Cubic Sc2TiAlO6 from first principles

This crystal was derived from La2TiAlO6 (Fm-3m; itself made from LaAlO3 by substitution) by replacing La by Sc.

PBEsol: plane-wave DFT (VASP), gave the structure
SevenNet-0: machine-learned potential, relaxed for itself

Computing times, on virtual CPUs of a shared server
Method | k-points | One run
PBEsol (VASP) | 7×7×7 | 76 s on 1 CPU
SevenNet-0 | n/a | under 1 s on 1 CPU
One run is the wall time to compute the 10-atom cell from scratch, at fixed geometry with those k-points, plus any analysis of its bands, orbitals and charges, which differs between methods.

A machine-learned potential finds that this structure, once disturbed, distorts and gains at least 412 meV per atom. The density of states is a broadened average over interpolated bands, and can be 20% or more from the value at the Fermi level itself. In a related crystal, the density of states at E_F still moved on a denser k-mesh.

The crystal is cubic (Fm-3m). Its primitive cell in POSCAR format:
Sc2TiAlO6
1.0
0 3.7065 3.7065
3.7065 0 3.7065
3.7065 3.7065 0
O Al Ti Sc
6 1 1 2
Direct
0.2551 0.7449 0.2551
0.2551 0.2551 0.7449
0.7449 0.2551 0.2551
0.7449 0.2551 0.7449
0.7449 0.7449 0.2551
0.2551 0.7449 0.7449
0.5 0.5 0.5
0 0 0
0.25 0.25 0.25
0.75 0.75 0.75

Property | PBEsol | SevenNet-0
Formation energy (eV/atom) | −2.897 | −2.858
Volume per atom (Å³) | 10.18 | 10.53
Density of states at E_F (states/eV per atom) | 0.43 | n/a

It has no band gap in PBEsol, and the states at the Fermi level are mainly Sc d and Ti d.

At 0 K, SevenNet-0 finds it unstable, with imaginary vibration at the zone centre (down to 323i cm⁻¹).